Relaxed structures: CaHf2Ir2

In CaHf2Ir2, a fraction x of the Hf atoms was replaced by Zr. Every composition used one cell of 10 atoms with 4 of these sites, and the atoms and the lattice relaxed.

CaHf2Ir2 (Fmmm), relaxed in MS1 (VASP):
{"group": "Fmmm", "cell": {"a": 6.256, "b": 6.258, "c": 11.027}, "sites": [["Ca", "4a", 0, 0, 0], ["Hf", "8f", 0.25, 0.25, 0.25], ["Ir", "8i", 0, 0, 0.3832]]}

CaHf2Ir2 (Fmmm), relaxed in r2SCAN+SOC (our DFT code):
{"group": "Fmmm", "cell": {"a": 6.268, "b": 6.273, "c": 11.128}, "sites": [["Ca", "4a", 0, 0, 0], ["Hf", "8f", 0.25, 0.25, 0.25], ["Ir", "8i", 0, 0, 0.3841]]}

CaHf2Ir2 (Fmmm), relaxed in HSE12s (our DFT code):
{"group": "Fmmm", "cell": {"a": 6.28, "b": 6.288, "c": 11.142}, "sites": [["Ca", "4a", 0, 0, 0], ["Hf", "8f", 0.25, 0.25, 0.25], ["Ir", "8i", 0, 0, 0.3836]]}

CaHf2Ir2 (Fmmm), relaxed in HSE06 (our DFT code):
{"group": "Fmmm", "cell": {"a": 6.279, "b": 6.289, "c": 11.151}, "sites": [["Ca", "4a", 0, 0, 0], ["Hf", "8f", 0.25, 0.25, 0.25], ["Ir", "8i", 0, 0, 0.3839]]}

Ca2Hf3ZrIr4 (C222), relaxed in r2SCAN+SOC (our DFT code):
{"group": "C222", "cell": {"a": 6.294, "b": 11.1, "c": 6.299}, "sites": [["Ca", "4k", 0.25, 0.25, 0.7523], ["Hf", "2a", 0, 0, 0], ["Hf", "2b", 0, 0.5, 0], ["Hf", "2c", 0, 0.5, 0.5], ["Ir", "8l", 0.249, 0.3659, 0.2487], ["Zr", "2d", 0, 0, 0.5]]}

CaHfZrIr2 (started in I-4m2), relaxed in MS1 (VASP):
{"group": "F222", "cell": {"a": 6.314, "b": 6.316, "c": 10.991}, "sites": [["Ca", "4a", 0, 0, 0], ["Hf", "4c", 0.25, 0.25, 0.25], ["Ir", "8g", 0, 0, 0.3836], ["Zr", "4d", 0.25, 0.25, 0.75]]}

CaHfZrIr2 (started in I-4m2), relaxed in r2SCAN+SOC (our DFT code):
{"group": "F222", "cell": {"a": 6.321, "b": 6.323, "c": 11.076}, "sites": [["Ca", "4a", 0, 0, 0], ["Hf", "4d", 0.25, 0.25, 0.75], ["Ir", "8g", 0, 0, 0.3842], ["Zr", "4c", 0.25, 0.25, 0.25]]}

CaHfZrIr2 (started in I-4m2), relaxed in HSE12s (our DFT code):
{"group": "F222", "cell": {"a": 6.322, "b": 6.323, "c": 11.076}, "sites": [["Ca", "4a", 0, 0, 0], ["Hf", "4d", 0.25, 0.25, 0.75], ["Ir", "8g", 0, 0, 0.3836], ["Zr", "4c", 0.25, 0.25, 0.25]]}

CaHfZrIr2 (started in I-4m2), relaxed in HSE06 (our DFT code):
{"group": "F222", "cell": {"a": 6.323, "b": 6.325, "c": 11.082}, "sites": [["Ca", "4a", 0, 0, 0], ["Hf", "4d", 0.25, 0.25, 0.75], ["Ir", "8g", 0, 0, 0.3838], ["Zr", "4c", 0.25, 0.25, 0.25]]}

Ca2HfZr3Ir4 (C222), relaxed in r2SCAN+SOC (our DFT code):
{"group": "C222", "cell": {"a": 6.347, "b": 11.05, "c": 6.348}, "sites": [["Ca", "4k", 0.25, 0.25, 0.7526], ["Hf", "2a", 0, 0, 0], ["Ir", "8l", 0.249, 0.1341, 0.2488], ["Zr", "2b", 0, 0.5, 0], ["Zr", "2c", 0, 0.5, 0.5], ["Zr", "2d", 0, 0, 0.5]]}

CaZr2Ir2 (Fmmm), relaxed in r2SCAN (our DFT code):
{"group": "Fmmm", "cell": {"a": 6.38, "b": 6.381, "c": 11.013}, "sites": [["Ca", "4a", 0, 0, 0], ["Ir", "8i", 0, 0, 0.3837], ["Zr", "8f", 0.25, 0.25, 0.25]]}

CaZr2Ir2 (Fmmm), relaxed in MS1 (VASP):
{"group": "Fmmm", "cell": {"a": 6.374, "b": 6.375, "c": 10.955}, "sites": [["Ca", "4a", 0, 0, 0], ["Ir", "8i", 0, 0, 0.384], ["Zr", "8f", 0.25, 0.25, 0.25]]}

CaZr2Ir2 (Fmmm), relaxed in r2SCAN+SOC (our DFT code):
{"group": "Fmmm", "cell": {"a": 6.372, "b": 6.373, "c": 11.027}, "sites": [["Ca", "4a", 0, 0, 0], ["Ir", "8i", 0, 0, 0.3841], ["Zr", "8f", 0.25, 0.25, 0.25]]}

CaZr2Ir2 (Fmmm), relaxed in HSE12s (our DFT code):
{"group": "Fmmm", "cell": {"a": 6.358, "b": 6.363, "c": 11.011}, "sites": [["Ca", "4a", 0, 0, 0], ["Ir", "8i", 0, 0, 0.3833], ["Zr", "8f", 0.25, 0.25, 0.25]]}

CaZr2Ir2 (Fmmm), relaxed in HSE06 (our DFT code):
{"group": "Fmmm", "cell": {"a": 6.362, "b": 6.367, "c": 11.016}, "sites": [["Ca", "4a", 0, 0, 0], ["Ir", "8i", 0, 0, 0.3835], ["Zr", "8f", 0.25, 0.25, 0.25]]}
